Relaxed structures: Cd3HgSe4

One point defect at a time was put into Cd3HgSe4: Se vacancy (site 1 of 4); Se vacancy (site 3 of 4); Hg vacancy. The perfect cell has 32 atoms. Its lattice was held, and the atoms relaxed.

A neutral Se vacancy (site 1 of 4) in Cd3HgSe4 (Pm), 32-atom cell, relaxed in r2SCAN:
31
Lattice="-7.0976 0 7.524 7.0973 0 7.5237 -7.0974 8.7016 0.0001" pbc="T T T"
Cd 0.129 0.147 1.318
Se -4.343 4.384 1.314
Cd -3.534 2.177 2.594
Se -0.862 2.2 2.618
Cd -3.416 6.526 2.679
Hg -7.315 6.526 3.355
Se -4.59 6.526 5.003
Se -4.428 2.17 5.089
Se 2.669 2.181 5.089
Hg -0.061 2.12 5.299
Cd -3.6 4.436 6.224
Se -7.886 4.575 6.16
Se -7.886 8.477 6.16
Cd -3.6 8.616 6.224
Cd -3.388 0.078 6.325
Se -0.904 4.412 6.418
Cd -0.061 0.047 8.682
Cd -7.159 4.304 8.682
Se 2.652 0.054 8.778
Cd 0.129 4.204 8.842
Se -4.446 4.297 8.778
Se -11.441 8.668 8.838
Cd -3.534 2.174 10.118
Se -0.862 2.151 10.142
Se -7.856 6.526 10.056
Cd -4.214 6.526 10.079
Hg -6.996 6.526 12.612
Se -4.33 6.526 12.664
Hg -0.062 2.231 12.823
Cd -3.388 4.273 13.849
Se -8.001 8.641 13.942

A neutral Se vacancy (site 1 of 4) in Cd3HgSe4 (Pm), 32-atom cell, relaxed in PBEsol:
31
Lattice="-7.0398 0 7.4589 7.0404 0 7.4595 -7.0401 8.6271 -0.0003" pbc="T T T"
Se -4.3 4.352 1.297
Cd 0.118 0.06 1.368
Cd -3.508 2.161 2.569
Se -0.856 2.172 2.582
Cd -3.375 6.47 2.643
Hg -7.151 6.47 3.442
Se -4.397 2.15 5.045
Se 2.643 2.163 5.045
Se -4.544 6.47 4.962
Hg -0.065 2.108 5.22
Se -7.814 4.561 6.065
Se -7.814 8.379 6.065
Cd -3.554 4.386 6.177
Cd -3.554 8.554 6.177
Cd -3.36 0.065 6.256
Se -0.889 4.362 6.385
Cd -0.068 0.053 8.581
Cd -7.108 4.26 8.581
Se 2.616 0.063 8.695
Se -4.424 4.251 8.694
Cd 0.118 4.253 8.827
Se -11.34 8.589 8.756
Se -0.855 2.141 10.042
Cd -3.508 2.152 10.028
Se -7.778 6.47 9.959
Cd -4.234 6.47 9.989
Hg -6.978 6.47 12.517
Se -4.322 6.47 12.558
Hg -0.065 2.206 12.68
Cd -3.36 4.248 13.716
Se -7.929 8.579 13.844

A neutral Se vacancy (site 3 of 4) in Cd3HgSe4 (Pm), 32-atom cell, relaxed in r2SCAN:
31
Lattice="-7.0976 0 7.524 7.0973 0 7.5237 -7.0974 8.7016 0.0001" pbc="T T T"
Cd -0.085 0 1.24
Se -4.41 4.349 1.23
Cd -3.442 2.176 2.431
Se -0.813 2.185 2.534
Cd -3.62 6.508 2.55
Se -4.43 2.246 4.93
Se 2.672 2.17 5.056
Se -4.426 6.532 5.056
Hg -0.103 1.371 5.224
Hg -7.2 7.33 5.225
Cd 3.737 0 6.115
Cd -4.314 0 6.213
Se -0.827 4.004 6.207
Se -7.925 4.697 6.207
Cd -3.467 4.372 6.268
Se 2.761 0 8.69
Cd -7.08 4.311 8.704
Cd 0.018 4.391 8.704
Se -4.455 0 8.803
Se -4.41 4.353 8.754
Cd 0.242 0 9.305
Se -0.922 2.216 9.985
Se -8.019 6.486 9.985
Cd -3.443 6.526 9.955
Cd -3.62 2.194 10.074
Se -0.813 6.517 10.058
Hg -0.049 2.473 12.525
Hg -7.146 6.229 12.525
Se -4.43 6.456 12.454
Se -0.694 0 13.682
Cd -3.467 4.329 13.792

A neutral Se vacancy (site 3 of 4) in Cd3HgSe4 (Pm), 32-atom cell, relaxed in PBEsol:
31
Lattice="-7.0398 0 7.4589 7.0404 0 7.4595 -7.0401 8.6271 -0.0003" pbc="T T T"
Cd -0.089 0 1.233
Se -4.377 4.311 1.225
Cd -3.422 2.153 2.419
Se -0.809 2.17 2.518
Cd -3.588 6.453 2.534
Se -4.393 2.232 4.898
Se 2.638 2.157 5.02
Se -4.402 6.47 5.019
Hg -0.088 1.372 5.15
Hg -7.128 7.255 5.149
Cd 3.69 0 6.067
Se -0.809 3.973 6.134
Se -7.849 4.654 6.133
Cd -4.242 0 6.168
Cd -3.423 4.334 6.227
Se 2.737 0 8.618
Cd -7.027 4.276 8.614
Cd 0.013 4.352 8.615
Se -4.428 0 8.738
Se -4.377 4.317 8.685
Cd 0.226 0 9.199
Se -0.917 2.203 9.9
Se -7.958 6.424 9.899
Cd -3.421 6.474 9.878
Cd -3.588 2.175 9.993
Se -0.809 6.457 9.977
Hg -0.044 2.418 12.42
Hg -7.084 6.209 12.419
Se -4.392 6.395 12.357
Se -0.705 0 13.572
Cd -3.423 4.293 13.686

A neutral Hg vacancy in Cd3HgSe4 (Pm), 32-atom cell, spin-polarized, relaxed in r2SCAN:
31
Lattice="-7.0976 0 7.524 7.0973 0 7.5237 -7.0974 8.7016 0.0001" pbc="T T T"
Se -4.424 4.356 1.243
Cd -7.103 8.693 1.186
Cd -3.555 2.167 2.495
Se -0.872 2.159 2.496
Cd -3.473 6.526 2.484
Se -4.414 2.181 5.023
Se 2.683 2.17 5.023
Hg -7.056 6.526 4.995
Se -4.397 6.526 5.007
Hg -0.032 2.27 5.09
Se -0.834 4.504 6.197
Cd -10.688 8.621 6.215
Cd 3.623 0.004 6.276
Cd -3.474 4.347 6.276
Se -7.994 4.352 6.29
Se -7.994 8.7 6.29
Cd -0.006 4.359 8.71
Cd -7.119 4.405 8.833
Se -4.433 4.366 8.77
Cd -7.119 8.647 8.833
Se -11.522 8.696 8.767
Se -4.433 8.686 8.77
Cd -3.555 2.184 10.019
Se -0.872 2.192 10.02
Se -0.903 6.526 10.014
Cd -3.593 6.526 10.133
Se -7.938 6.526 10.157
Se -4.613 6.526 12.544
Hg -0.032 2.081 12.614
Cd -3.591 4.431 13.739
Se -7.932 8.548 13.721

A neutral Hg vacancy in Cd3HgSe4 (Pm), 32-atom cell, spin-polarized, relaxed in PBEsol:
31
Lattice="-7.0398 0 7.4589 7.0404 0 7.4595 -7.0401 8.6271 -0.0003" pbc="T T T"
Se -4.389 4.324 1.226
Cd -7.051 8.62 1.167
Cd -3.531 2.147 2.47
Se -0.867 2.143 2.476
Cd -3.428 6.47 2.458
Se -4.382 2.16 4.981
Se 2.658 2.153 4.981
Hg -0.033 2.25 5.049
Hg -6.996 6.47 4.961
Se -4.357 6.47 4.961
Se -0.812 4.498 6.126
Cd -10.602 8.529 6.148
Cd 3.614 0.006 6.224
Se -7.93 4.316 6.239
Cd -3.426 4.307 6.223
Se -7.93 8.625 6.239
Cd -0.01 4.32 8.626
Se -4.4 4.334 8.692
Se -11.429 8.616 8.685
Se -4.4 8.607 8.692
Cd -7.068 4.383 8.764
Cd -7.068 8.558 8.764
Cd -3.531 2.166 9.929
Se -0.867 2.171 9.935
Se -0.892 6.47 9.932
Se -7.857 6.47 10.128
Cd -3.558 6.47 10.057
Se -4.629 6.47 12.425
Hg -0.033 2.063 12.509
Cd -3.561 4.411 13.608
Se -7.852 8.443 13.585
